Relaxed structures: HfW2TiO8

Films of HfW2TiO8 were cut with (010) or (100) faces. Each has the bulk's composition, and bare surfaces. Indices refer to the conventional cell of the ordered crystal (Imm2). On the tetragonal axes of the simpler crystal in which Ti and Hf aren't told apart, (010) is of the type {100} and (100) is of the type {100}. The in-plane lattice was held at the bulk's, and all atoms relaxed.

The (010) surface of HfW2TiO8 (Imm2), 10.2 Å film, relaxed in r2SCAN:
36
Lattice="5.9518 0 0 0 6.7595 0 0 0 22.6954" pbc="T T F"
O 0.048 3.38 6.705
O 3.07 3.38 6.667
O 1.48 1.351 7.717
O 1.48 5.408 7.717
O 4.369 1.398 7.81
Ti 1.667 3.38 7.776
W 4.586 3.38 7.82
O 4.369 5.361 7.81
W 2.947 0 7.989
Hf 5.941 0 8.158
O 2.976 3.38 9.222
O 5.858 3.38 9.359
O 2.968 0 9.827
O 0.016 0 10.053
W 1.637 0 11.348
Ti 4.287 0 11.348
O 1.363 1.952 11.348
O 4.488 1.993 11.348
W 0.002 3.38 11.348
Hf 2.977 3.38 11.348
O 1.363 4.807 11.348
O 4.488 4.766 11.348
O 0.016 0 12.642
O 2.968 0 12.868
O 5.858 3.38 13.336
O 2.976 3.38 13.474
Hf 5.941 0 14.537
W 2.947 0 14.707
O 4.369 1.398 14.886
Ti 1.667 3.38 14.92
W 4.586 3.38 14.876
O 4.369 5.361 14.886
O 1.48 1.351 14.978
O 1.48 5.408 14.978
O 0.048 3.38 15.991
O 3.07 3.38 16.029

The (010) surface of HfW2TiO8 (Imm2), 10.2 Å film, relaxed in PBEsol:
36
Lattice="5.9315 0 0 0 6.7462 0 0 0 22.6954" pbc="T T F"
O 0.062 3.373 6.707
O 3.069 3.373 6.663
O 1.479 1.349 7.725
O 1.479 5.398 7.725
O 4.344 1.401 7.821
Ti 1.668 3.373 7.767
W 4.576 3.373 7.834
O 4.344 5.345 7.821
W 2.937 0 7.997
Hf 5.916 0 8.166
O 2.967 3.373 9.224
O 5.826 3.373 9.367
O 2.958 0 9.842
O 0.013 0 10.062
W 1.623 0 11.348
Ti 4.277 0 11.348
O 1.351 1.945 11.348
O 4.479 1.983 11.348
Hf 2.964 3.373 11.348
W 5.928 3.373 11.348
O 1.351 4.802 11.348
O 4.479 4.763 11.348
O 0.013 0 12.633
O 2.958 0 12.853
O 5.826 3.373 13.328
O 2.967 3.373 13.471
Hf 5.916 0 14.53
W 2.937 0 14.699
O 4.344 1.401 14.874
Ti 1.668 3.373 14.928
W 4.576 3.373 14.861
O 4.344 5.345 14.874
O 1.479 1.349 14.971
O 1.479 5.398 14.971
O 0.062 3.373 15.989
O 3.069 3.373 16.033

The (100) surface of HfW2TiO8 (Imm2), 10.1 Å film, relaxed in r2SCAN:
36
Lattice="6.7873 0 0 0 5.9518 0 0 0 22.634" pbc="T T F"
O 0 1.463 6.616
O 0 4.586 6.623
O 2.136 2.959 7.701
O 4.651 2.959 7.701
W 0 0.084 7.768
O 1.968 5.891 7.806
O 4.819 5.891 7.806
Hf 0 3.065 7.877
W 3.394 4.509 7.989
Ti 3.394 1.382 8.096
O 0 1.441 9.309
O 0 4.543 9.29
O 3.394 4.389 9.807
O 3.394 1.529 9.912
O 1.314 0.017 11.317
O 5.473 0.017 11.317
W 0 1.566 11.317
O 1.456 2.861 11.317
O 5.331 2.861 11.317
W 3.394 3.072 11.317
Ti 0 4.412 11.317
Hf 3.394 5.919 11.317
O 3.394 1.529 12.722
O 3.394 4.389 12.827
O 0 1.441 13.325
O 0 4.543 13.344
Ti 3.394 1.382 14.538
W 3.394 4.509 14.645
Hf 0 3.065 14.757
O 1.968 5.891 14.828
O 4.819 5.891 14.828
W 0 0.084 14.866
O 2.136 2.959 14.933
O 4.651 2.959 14.933
O 0 1.463 16.018
O 0 4.586 16.011

The (100) surface of HfW2TiO8 (Imm2), 10.1 Å film, relaxed in PBEsol:
36
Lattice="6.7732 0 0 0 5.9315 0 0 0 22.634" pbc="T T F"
O 0 1.465 6.619
O 0 4.575 6.626
O 2.135 2.942 7.692
O 4.638 2.942 7.692
W 0 0.089 7.791
O 1.968 5.864 7.825
O 4.805 5.864 7.825
Hf 0 3.059 7.871
W 3.387 4.483 7.996
Ti 3.387 1.388 8.1
O 0 1.432 9.317
O 0 4.537 9.295
O 3.387 4.358 9.818
O 3.387 1.537 9.915
O 1.312 0.019 11.317
O 5.461 0.019 11.317
W 0 1.557 11.317
O 1.444 2.857 11.317
O 5.329 2.857 11.317
W 3.387 3.052 11.317
Ti 0 4.403 11.317
Hf 3.387 5.899 11.317
O 3.387 1.537 12.719
O 3.387 4.358 12.816
O 0 1.432 13.316
O 0 4.537 13.339
Ti 3.387 1.388 14.534
W 3.387 4.483 14.638
W 0 0.089 14.843
Hf 0 3.059 14.763
O 1.968 5.864 14.809
O 4.805 5.864 14.809
O 2.135 2.942 14.942
O 4.638 2.942 14.942
O 0 1.465 16.015
O 0 4.575 16.008
